Cubic VFeNi6 from first principles

This crystal was built from MnFeNi6 (Fm-3m; itself made from Ni3Fe by substitution) by replacing Mn by V.

The geometry is from PBEsol (VASP, 500 eV cutoff) under symmetry constraints. Values from the machine-learned potential PET-OMat-S follow a separate relaxation.

Computing times, on virtual CPUs of a shared server
Method | k-points | One run
PBEsol (VASP) | 9×9×9 | 2.9 min on 4 CPUs
PET-OMat-S | n/a | under 1 s on 1 CPU
One run is the wall time to compute the 8-atom cell from scratch, at fixed geometry with those k-points, plus any analysis of its bands, orbitals and charges, which differs between methods.

The density of states is a broadened average over interpolated bands, and can be 20% or more from the value at the Fermi level itself. The orbitals' densities at the program's own Fermi level add up to more than the PBEsol density of states. Two such values in three are over 10% too low, and some by half. The spins were started parallel, and another order may lie lower.

Property | PBEsol | PET-OMat-S
Formation energy (eV/atom) | −0.124 | −0.120
Spin moment per atom (μB) | 0.61 | n/a
Volume per atom (Å³) | 10.73 | 11.13
Bulk modulus (GPa) | n/a | 196
Density of states at E_F (states/eV per atom) | 0.74 | n/a

It has no band gap in PBEsol, and the states at the Fermi level are mainly Ni d and V d.

At 0 K, PET-OMat-S finds no imaginary vibration in a supercell of 64 atoms.

data_VFeNi6
_symmetry_space_group_name_H-M 'Fm-3m'
_symmetry_Int_Tables_number 225
_cell_length_a 7.002
_cell_length_b 7.002
_cell_length_c 7.002
_cell_angle_alpha 90
_cell_angle_beta 90
_cell_angle_gamma 90
loop_
_atom_site_label
_atom_site_fract_x
_atom_site_fract_y
_atom_site_fract_z
V1 0 0 0.5
Fe1 0 0 0
Ni1 0 0.25 0.25